Relaxed structures: V2Nb3Ta2C7

A uniaxial stress strained V2Nb3Ta2C7 along [0001]. Positive strain is tensile. The atoms and the rest of the lattice relaxed, so that the only stress is the imposed one.

V2Nb3Ta2C7 (R3m), -1% uniaxial strain along [0001], relaxed in r2SCAN (VASP):
{"group": "R3m", "cell": {"a": 3.126, "c": 52.356}, "sites": [["C", "3a", 0, 0, 0.0738], ["C", "3a", 0, 0, 0.2155], ["C", "3a", 0, 0, 0.3578], ["C", "3a", 0, 0, 0.5004], ["C", "3a", 0, 0, 0.6422], ["C", "3a", 0, 0, 0.7841], ["C", "3a", 0, 0, 0.9261], ["Nb", "3a", 0, 0, 0.1414], ["Nb", "3a", 0, 0, 0.2836], ["Nb", "3a", 0, 0, 0.7162], ["Ta", "3a", 0, 0, 0.0001], ["Ta", "3a", 0, 0, 0.8585], ["V", "3a", 0, 0, 0.4294], ["V", "3a", 0, 0, 0.5711]]}

V2Nb3Ta2C7 (R3m), -1% uniaxial strain along [0001], relaxed in PBEsol (VASP):
{"group": "R3m", "cell": {"a": 3.105, "c": 51.965}, "sites": [["C", "3a", 0, 0, 0.074], ["C", "3a", 0, 0, 0.2158], ["C", "3a", 0, 0, 0.358], ["C", "3a", 0, 0, 0.5002], ["C", "3a", 0, 0, 0.642], ["C", "3a", 0, 0, 0.7839], ["C", "3a", 0, 0, 0.9259], ["Nb", "3a", 0, 0, 0.1414], ["Nb", "3a", 0, 0, 0.2836], ["Nb", "3a", 0, 0, 0.7162], ["Ta", "3a", 0, 0, 0.0001], ["Ta", "3a", 0, 0, 0.8585], ["V", "3a", 0, 0, 0.4293], ["V", "3a", 0, 0, 0.571]]}

V2Nb3Ta2C7 (R3m), -2% uniaxial strain along [0001], relaxed in r2SCAN (VASP):
{"group": "R3m", "cell": {"a": 3.134, "c": 51.827}, "sites": [["C", "3a", 0, 0, 0.0739], ["C", "3a", 0, 0, 0.2155], ["C", "3a", 0, 0, 0.3578], ["C", "3a", 0, 0, 0.5003], ["C", "3a", 0, 0, 0.6421], ["C", "3a", 0, 0, 0.784], ["C", "3a", 0, 0, 0.9261], ["Nb", "3a", 0, 0, 0.1413], ["Nb", "3a", 0, 0, 0.2835], ["Nb", "3a", 0, 0, 0.7162], ["Ta", "3a", 0, 0, 0.0001], ["Ta", "3a", 0, 0, 0.8586], ["V", "3a", 0, 0, 0.4294], ["V", "3a", 0, 0, 0.571]]}

V2Nb3Ta2C7 (R3m), -2% uniaxial strain along [0001], relaxed in PBEsol (VASP):
{"group": "R3m", "cell": {"a": 3.114, "c": 51.44}, "sites": [["C", "3a", 0, 0, 0.0741], ["C", "3a", 0, 0, 0.2161], ["C", "3a", 0, 0, 0.358], ["C", "3a", 0, 0, 0.4998], ["C", "3a", 0, 0, 0.642], ["C", "3a", 0, 0, 0.7842], ["C", "3a", 0, 0, 0.9259], ["Nb", "3a", 0, 0, 0.2837], ["Nb", "3a", 0, 0, 0.7165], ["Nb", "3a", 0, 0, 0.8587], ["Ta", "3a", 0, 0, 0.1414], ["Ta", "3a", 0, 0, 0.9999], ["V", "3a", 0, 0, 0.429], ["V", "3a", 0, 0, 0.5706]]}

V2Nb3Ta2C7 (R3m), -3% uniaxial strain along [0001], relaxed in r2SCAN (VASP):
{"group": "R3m", "cell": {"a": 3.143, "c": 51.298}, "sites": [["C", "3a", 0, 0, 0.0739], ["C", "3a", 0, 0, 0.216], ["C", "3a", 0, 0, 0.3579], ["C", "3a", 0, 0, 0.4997], ["C", "3a", 0, 0, 0.6421], ["C", "3a", 0, 0, 0.7844], ["C", "3a", 0, 0, 0.9261], ["Nb", "3a", 0, 0, 0.2837], ["Nb", "3a", 0, 0, 0.7166], ["Nb", "3a", 0, 0, 0.8588], ["Ta", "3a", 0, 0, 0.1413], ["Ta", "3a", 0, 0, 0.9999], ["V", "3a", 0, 0, 0.429], ["V", "3a", 0, 0, 0.5705]]}

V2Nb3Ta2C7 (R3m), -3% uniaxial strain along [0001], relaxed in PBEsol (VASP):
{"group": "R3m", "cell": {"a": 3.123, "c": 50.915}, "sites": [["C", "3a", 0, 0, 0.0741], ["C", "3a", 0, 0, 0.2161], ["C", "3a", 0, 0, 0.358], ["C", "3a", 0, 0, 0.4998], ["C", "3a", 0, 0, 0.642], ["C", "3a", 0, 0, 0.7842], ["C", "3a", 0, 0, 0.9259], ["Nb", "3a", 0, 0, 0.2836], ["Nb", "3a", 0, 0, 0.7166], ["Nb", "3a", 0, 0, 0.8588], ["Ta", "3a", 0, 0, 0.1413], ["Ta", "3a", 0, 0, 0.9999], ["V", "3a", 0, 0, 0.429], ["V", "3a", 0, 0, 0.5706]]}

V2Nb3Ta2C7 (R3m), -3% uniaxial strain along [0001], other dimensions held, relaxed in r2SCAN (VASP):
{"group": "R3m", "cell": {"a": 3.117, "c": 51.298}, "sites": [["C", "3a", 0, 0, 0.074], ["C", "3a", 0, 0, 0.216], ["C", "3a", 0, 0, 0.3579], ["C", "3a", 0, 0, 0.4997], ["C", "3a", 0, 0, 0.6421], ["C", "3a", 0, 0, 0.7844], ["C", "3a", 0, 0, 0.926], ["Nb", "3a", 0, 0, 0.2837], ["Nb", "3a", 0, 0, 0.7165], ["Nb", "3a", 0, 0, 0.8587], ["Ta", "3a", 0, 0, 0.1414], ["Ta", "3a", 0, 0, 0.9999], ["V", "3a", 0, 0, 0.429], ["V", "3a", 0, 0, 0.5706]]}

V2Nb3Ta2C7 (R3m), -3% uniaxial strain along [0001], other dimensions held, relaxed in PBEsol (VASP):
{"group": "R3m", "cell": {"a": 3.096, "c": 50.915}, "sites": [["C", "3a", 0, 0, 0.0742], ["C", "3a", 0, 0, 0.2159], ["C", "3a", 0, 0, 0.3581], ["C", "3a", 0, 0, 0.5002], ["C", "3a", 0, 0, 0.642], ["C", "3a", 0, 0, 0.7838], ["C", "3a", 0, 0, 0.9258], ["Nb", "3a", 0, 0, 0.1413], ["Nb", "3a", 0, 0, 0.2835], ["Nb", "3a", 0, 0, 0.7164], ["Ta", "3a", 0, 0, 0.0001], ["Ta", "3a", 0, 0, 0.8586], ["V", "3a", 0, 0, 0.4294], ["V", "3a", 0, 0, 0.571]]}
